Relaxed structures: Mg3BN3

The amount of Zn in Mg3BN3 was varied, by putting it in place of one Mg atom (4-fold site) in cells of 56 and 14 atoms. In each cell the atoms and the lattice relaxed.

Zn substituting for Mg (4-fold site) in Mg3BN3 (P63/mmc), 4.17% Zn, relaxed in HSE06 (our DFT code):
{"group": "P3m1", "cell": {"a": 7.062, "c": 16.001}, "sites": [["B", "1b", "1/3", "2/3", 0.496], ["B", "1b", "1/3", "2/3", 0.9958], ["B", "3d", 0.3298, 0.1649, 0.0021], ["B", "3d", 0.3332, 0.1666, 0.5012], ["Mg", "1a", 0, 0, 0.377], ["Mg", "1b", "1/3", "2/3", 0.2554], ["Mg", "1b", "1/3", "2/3", 0.7555], ["Mg", "1c", "2/3", "1/3", 0.623], ["Mg", "1c", "2/3", "1/3", 0.8779], ["Mg", "3d", 0.0056, 0.5028, 0.1225], ["Mg", "3d", 0.1645, 0.329, 0.8773], ["Mg", "3d", 0.1686, 0.3373, 0.6228], ["Mg", "3d", 0.3333, 0.1667, 0.7481], ["Mg", "3d", 0.3338, 0.1669, 0.2459], ["Mg", "3d", 0.5023, 0.0046, 0.3766], ["N", "1a", 0, 0, 0.2504], ["N", "1b", "1/3", "2/3", 0.0792], ["N", "1b", "1/3", "2/3", 0.4125], ["N", "1b", "1/3", "2/3", 0.5796], ["N", "1b", "1/3", "2/3", 0.9123], ["N", "1c", "2/3", "1/3", 0.7504], ["N", "3d", 0.0002, 0.5001, 0.2495], ["N", "3d", 0.1666, 0.3332, 0.7501], ["N", "3d", 0.3316, 0.1658, 0.0858], ["N", "3d", 0.3326, 0.1663, 0.9187], ["N", "3d", 0.3329, 0.1665, 0.4177], ["N", "3d", 0.3334, 0.1667, 0.5847], ["Zn", "1a", 0, 0, 0.1263]]}

Zn substituting for Mg (4-fold site) in Mg3BN3 (P63/mmc), 4.17% Zn, relaxed in PBEsol (our DFT code):
{"group": "P3m1", "cell": {"a": 7.064, "c": 16.013}, "sites": [["B", "1b", "1/3", "2/3", 0.4946], ["B", "1b", "1/3", "2/3", 0.9943], ["B", "3d", 0.3282, 0.1641, 0.0029], ["B", "3d", 0.333, 0.1665, 0.5016], ["Mg", "1a", 0, 0, 0.377], ["Mg", "1b", "1/3", "2/3", 0.2569], ["Mg", "1b", "1/3", "2/3", 0.7571], ["Mg", "1c", "2/3", "1/3", 0.6227], ["Mg", "1c", "2/3", "1/3", 0.8784], ["Mg", "3d", 0.0073, 0.5036, 0.1221], ["Mg", "3d", 0.1638, 0.3276, 0.8775], ["Mg", "3d", 0.1693, 0.3386, 0.6225], ["Mg", "3d", 0.3333, 0.1667, 0.7475], ["Mg", "3d", 0.3338, 0.1669, 0.2448], ["Mg", "3d", 0.5031, 0.0061, 0.3766], ["N", "1a", 0, 0, 0.2503], ["N", "1b", "1/3", "2/3", 0.0782], ["N", "1b", "1/3", "2/3", 0.4106], ["N", "1b", "1/3", "2/3", 0.5787], ["N", "1b", "1/3", "2/3", 0.9103], ["N", "1c", "2/3", "1/3", 0.7506], ["N", "3d", 0.0002, 0.5001, 0.2493], ["N", "3d", 0.1666, 0.3332, 0.7501], ["N", "3d", 0.3292, 0.1646, 0.0872], ["N", "3d", 0.3326, 0.1663, 0.919], ["N", "3d", 0.3327, 0.1664, 0.4176], ["N", "3d", 0.3334, 0.1667, 0.5857], ["Zn", "1a", 0, 0, 0.1269]]}

Zn substituting for Mg (4-fold site) in Mg3BN3 (P63/mmc), 4.17% Zn, relaxed in r2SCAN (our DFT code):
{"group": "P3m1", "cell": {"a": 7.063, "c": 15.987}, "sites": [["B", "1b", "1/3", "2/3", 0.4948], ["B", "1b", "1/3", "2/3", 0.9945], ["B", "3d", 0.3293, 0.1646, 0.0027], ["B", "3d", 0.3331, 0.1666, 0.5016], ["Mg", "1a", 0, 0, 0.3771], ["Mg", "1b", "1/3", "2/3", 0.257], ["Mg", "1b", "1/3", "2/3", 0.7572], ["Mg", "1c", "2/3", "1/3", 0.6228], ["Mg", "1c", "2/3", "1/3", 0.8782], ["Mg", "3d", 0.007, 0.5035, 0.1222], ["Mg", "3d", 0.1639, 0.3278, 0.8775], ["Mg", "3d", 0.1692, 0.3385, 0.6226], ["Mg", "3d", 0.3333, 0.1667, 0.7475], ["Mg", "3d", 0.3339, 0.1669, 0.2449], ["Mg", "3d", 0.503, 0.0059, 0.3767], ["N", "1a", 0, 0, 0.2504], ["N", "1b", "1/3", "2/3", 0.0782], ["N", "1b", "1/3", "2/3", 0.4111], ["N", "1b", "1/3", "2/3", 0.5786], ["N", "1b", "1/3", "2/3", 0.9108], ["N", "1c", "2/3", "1/3", 0.7505], ["N", "3d", 0.0003, 0.5001, 0.2494], ["N", "3d", 0.1666, 0.3332, 0.7501], ["N", "3d", 0.3307, 0.1654, 0.0867], ["N", "3d", 0.3326, 0.1663, 0.919], ["N", "3d", 0.3329, 0.1664, 0.4179], ["N", "3d", 0.3334, 0.1667, 0.5854], ["Zn", "1a", 0, 0, 0.1267]]}

Zn substituting for Mg (4-fold site) in Mg3BN3 (P63/mmc), 16.7% Zn, relaxed in HSE06 (our DFT code):
14
Lattice="3.5242 0 0 -1.7621 3.0521 0 0 0 15.9487" pbc="T T T"
B 0 0 0.031
N 0 0 1.374
Zn 0 2.035 1.991
Mg 0 0 3.882
N 0 2.035 3.97
Mg 0 2.035 5.99
N 0 0 6.632
B 0 0 7.967
N 0 0 9.304
Mg 1.762 1.017 9.932
Mg 0 0 11.965
N 1.762 1.017 11.973
Mg 1.762 1.017 14.009
N 0 0 14.647

Zn substituting for Mg (4-fold site) in Mg3BN3 (P63/mmc), 16.7% Zn, relaxed in PBEsol (our DFT code):
14
Lattice="3.5219 0 0 -1.761 3.0501 0 0 0 15.9437" pbc="T T T"
B 0 0 0.044
N 0 0 1.398
Zn 0 2.033 1.99
Mg 0 0 3.857
N 0 2.033 3.958
Mg 0 2.033 5.982
N 0 0 6.617
B 0 0 7.961
N 0 0 9.308
Mg 1.761 1.017 9.925
Mg 0 0 11.963
N 1.761 1.017 11.972
Mg 1.761 1.017 14.015
N 0 0 14.645

Zn substituting for Mg (4-fold site) in Mg3BN3 (P63/mmc), 16.7% Zn, relaxed in r2SCAN (our DFT code):
14
Lattice="3.5233 0 0 -1.7617 3.0513 0 0 0 15.9269" pbc="T T T"
B 0 0 0.037
N 0 0 1.384
Zn 0 2.034 1.987
Mg 0 0 3.859
N 0 2.034 3.959
Mg 0 2.034 5.981
N 0 0 6.617
B 0 0 7.956
N 0 0 9.295
Mg 1.762 1.017 9.916
Mg 0 0 11.95
N 1.762 1.017 11.958
Mg 1.762 1.017 13.997
N 0 0 14.628

Zn substituting for Mg (4-fold site) in Mg3BN3 (P63/mmc), 16.7% Zn, relaxed in rSCAN (VASP):
14
Lattice="3.5113 0 0 -1.7556 3.0409 0 0 0 15.9114" pbc="T T T"
B 0 0 0.032
N 0 0 1.376
Zn 0 2.027 1.987
Mg 0 0 3.862
N 0 2.027 3.961
Mg 0 2.027 5.976
N 0 0 6.614
B 0 0 7.95
N 0 0 9.287
Mg 1.756 1.014 9.909
Mg 0 0 11.937
N 1.756 1.014 11.945
Mg 1.756 1.014 13.978
N 0 0 14.61
